Relaxed structures: Ti2GaN

In Ti2GaN, one Ga atom in 8 was replaced by Nb or W. All runs used one cell of 32 atoms, in which the atoms and the lattice relaxed.

Nb substituting for Ga in Ti2GaN (P63/mmc), 1 in 8, relaxed in r2SCAN (VASP):
{"group": "P-6m2", "cell": {"a": 5.978, "c": 13.445}, "sites": [["Ga", "1f", "2/3", "1/3", 0.5], ["Ga", "3j", 0.0149, 0.5075, 0], ["Ga", "3k", 0.1671, 0.3342, 0.5], ["N", "2h", "1/3", "2/3", 0.254], ["N", "6n", 0.3351, 0.1675, 0.2524], ["Nb", "1a", 0, 0, 0], ["Ti", "2g", 0, 0, 0.3398], ["Ti", "2i", "2/3", "1/3", 0.1606], ["Ti", "6n", 0.1656, 0.3313, 0.1669], ["Ti", "6n", 0.5009, 0.0018, 0.3388]]}

Nb substituting for Ga in Ti2GaN (P63/mmc), 1 in 8, relaxed in PBEsol (VASP):
{"group": "P-6m2", "cell": {"a": 5.931, "c": 13.358}, "sites": [["Ga", "1f", "2/3", "1/3", 0.5], ["Ga", "3j", 0.0118, 0.5059, 0], ["Ga", "3k", 0.1671, 0.3342, 0.5], ["N", "2h", "1/3", "2/3", 0.2534], ["N", "6n", 0.3349, 0.1674, 0.252], ["Nb", "1a", 0, 0, 0], ["Ti", "2g", 0, 0, 0.3387], ["Ti", "2i", "2/3", "1/3", 0.162], ["Ti", "6n", 0.1658, 0.3315, 0.1666], ["Ti", "6n", 0.5008, 0.0016, 0.338]]}

W substituting for Ga in Ti2GaN (P63/mmc), 1 in 8, relaxed in r2SCAN (VASP):
{"group": "P-6m2", "cell": {"a": 5.979, "c": 13.362}, "sites": [["Ga", "1f", "2/3", "1/3", 0.5], ["Ga", "3j", 0.0065, 0.5032, 0], ["Ga", "3k", 0.1669, 0.3339, 0.5], ["N", "2h", "1/3", "2/3", 0.2529], ["N", "6n", 0.3344, 0.1672, 0.251], ["Ti", "2g", 0, 0, 0.3387], ["Ti", "2i", "2/3", "1/3", 0.1621], ["Ti", "6n", 0.1649, 0.3297, 0.1639], ["Ti", "6n", 0.5006, 0.0013, 0.3377], ["W", "1a", 0, 0, 0]]}

W substituting for Ga in Ti2GaN (P63/mmc), 1 in 8, relaxed in PBEsol (VASP):
{"group": "P-6m2", "cell": {"a": 5.932, "c": 13.283}, "sites": [["Ga", "1f", "2/3", "1/3", 0.5], ["Ga", "3j", 0.0047, 0.5024, 0], ["Ga", "3k", 0.167, 0.3341, 0.5], ["N", "2h", "1/3", "2/3", 0.2524], ["N", "6n", 0.3342, 0.1671, 0.2509], ["Ti", "2g", 0, 0, 0.3378], ["Ti", "2i", "2/3", "1/3", 0.163], ["Ti", "6n", 0.1649, 0.3298, 0.164], ["Ti", "6n", 0.5006, 0.0011, 0.3371], ["W", "1a", 0, 0, 0]]}
